Computed properties of Rb2H2S (C2/c)

Rb2H2S was built from K2H2Te (C2/c) by replacing Te by S, then replacing K by Rb.

Our DFT code relaxed the cell in r2SCAN, with our DFT code's soft PAW datasets, plane waves to 500 eV, Gaussian smearing of 0.02 eV. That geometry also served for G0W0@r2SCAN (VASP). A copy was also relaxed with PBEsol (our DFT code).

Computing times, on virtual CPUs of a shared AMD EPYC server
Method | k-points | One run
r2SCAN (our DFT code) | 6×6×3 | 44 s on 1 CPU
PBEsol (our DFT code) | 6×6×3 | 22 s on 1 CPU
r2SCAN+D3(BJ) (our DFT code) | 6×6×3 | 79 s on 1 CPU
B1WC (VASP) | 3×3×2 | not given
HSE06 (our DFT code) | 3×3×2 | 33 s on 1 CPU
G0W0@r2SCAN (VASP) | 3×3×2 | not given
evGW0@r2SCAN (VASP) | 3×3×1 | not given
G0W0+BSE (VASP) | 6×6×3 | not given
One run is the wall time to compute the 10-atom cell from scratch, at fixed geometry with those k-points, plus any analysis of its bands, orbitals and charges, which differs between methods. The time of a method with +BSE in its name includes its semilocal bands and screening, but not the run whose gap it borrows.

The G0W0@r2SCAN k-mesh misses a band edge, which was reached by a step of 0.21 eV along the r2SCAN bands. The formation energy's elemental references include the S8 molecule.

data_Rb2H2S
_symmetry_space_group_name_H-M 'C2/c'
_symmetry_Int_Tables_number 15
_cell_length_a 9.667
_cell_length_b 5.482
_cell_length_c 9.526
_cell_angle_alpha 90
_cell_angle_beta 111.09
_cell_angle_gamma 90
loop_
_atom_site_label
_atom_site_fract_x
_atom_site_fract_y
_atom_site_fract_z
H1 0.2772 0.1999 0.5176
Rb1 0.1262 0.2333 0.1274
S1 0 0.7259 0.25

Property | r2SCAN | G0W0@r2SCAN | PBEsol
Band gap (eV) | 3.67 | 5.44 | 3.19
Formation energy (eV/atom) | −0.747 | n/a | −0.636
Volume per atom (Å³) | 23.55 | n/a | 22.63
Mean static permittivity | 8.3 | n/a | n/a
Bulk modulus (GPa) | n/a | n/a | 18
Harmonic-mean electron mass (m_e) | 0.626 | n/a | 0.584

In r2SCAN the gap is indirect; the valence edge is mainly S p; the conduction edge is mainly H s, Rb d and Rb s. The self-consistent evGW0@r2SCAN in the program VASP gives a band gap of 5.69 eV. Excitons were added by the Bethe-Salpeter equation (G0W0+BSE, in VASP), on PBEsol bands moved rigidly to the gap of G0W0@r2SCAN. In tests, such excitons' binding energies lay up to 35% above those of published calculations. The ions are held still. In a polar crystal their screening weakens the real binding, at times severalfold if it is well under 1 eV. The equation's k-mesh and limited bands can put its refractive index 5% off, or 10% near the absorption edge. Too narrow a borrowed gap puts the excitons too low by as much, and an index too high. In G0W0+BSE, the lowest direct exciton's binding energy is 0.91 eV, the lowest bright exciton's energy is 4.73 eV and the mean refractive index at 589 nm is 1.90. The binding energy counts from the smallest direct gap, and that exciton is dark or weak.

At 0 K, r2SCAN finds no imaginary vibration at the zone centre, though PBEsol finds it unstable, with imaginary vibration at the zone centre (down to 117i cm⁻¹).